Tb2CoGa8 (P4/mmm)

The starting structure is Materials Project mp-1095624.

VASP relaxed the atoms and the lattice in PBE, with PBE PAW potentials (Co, Ga_d, Tb_3), a 520 eV cutoff, Gaussian smearing of 0.1 eV and 6×6×3 k-points along the computed cell's own vectors. The spins are collinear and spin–orbit coupling is left out, so no moment has an orbital part. An atom's moment is the part within a sphere round it, so the atoms' moments needn't add up to the cell's.

Computing times, on virtual CPUs of a shared Intel Xeon server
Method | k-points | Work | Runs | Total CPU time
PBE (VASP) | 6×6×3 | 1 cell of 11 atoms, relaxed | 7 | 4.5 h
A total includes any relaxation, mostly from another method's geometry, and further runs for band edges, spin states, other properties or references, whose cells and meshes can differ.

The 4f electrons of Tb are frozen in the core, as in Tb³⁺, so no computed moment includes theirs. By Hund's rules the free ion has 9 μB, from spin and orbit together, and a crystal's field can lower that. The PBE formation energy is against the pure elements, each relaxed by the same method, and has no fitted corrections. In a test on known compounds, such values lay typically 0.05 eV per atom from measured enthalpies, and over 0.18 in one case of ten. It doesn't show whether the crystal is stable against other compounds.

The crystal is tetragonal, P4/mmm (No. 123), with a = 4.249 Å, c = 11.160 Å. These and the sites are of the conventional cell, and the computed one has 11 atoms.

Element | Site | Position | Spin moment in PBE, without the 4f electrons of Tb (μB)
Co | 1a | 0, 0, 0 | 0.00
Ga | 4i | 0, 1/2, 0.1153 | 0.00
Ga | 2e | 0, 1/2, 1/2 | 0.00
Ga | 2h | 1/2, 1/2, 0.3062 | 0.00
Tb | 2g | 0, 0, 0.3050 | 0.00

Property | Method and value
Net spin moment of the 11-atom cell, without the 4f electrons of Tb | PBE gives 0.00 μB
Formation energy | PBE gives −0.490 eV/atom
Volume | PBE gives 18.32 Å³ per atom

In PBE the state given has no atom with a moment of 0.1 μB or more, and no gap or one of under 0.1 eV. Its spins started with sizes of 2.5 μB on Co. The crystal was first relaxed from a start with parallel spins, and two other patterns of signs were then tried at that geometry. Both ended with much the same moments as the first. An order that wasn't tried may lie lower. The relaxation kept the symmetry of the atoms and their starting spins. Any distortions of under 0.02 Å were then averaged out.

The measured lattice constant a is 4.243 Å (Joshi et al., 2008), while PBE gives 4.249 Å. The measured lattice constant c is 11.043 Å (Joshi et al., 2008), while PBE gives 11.160 Å.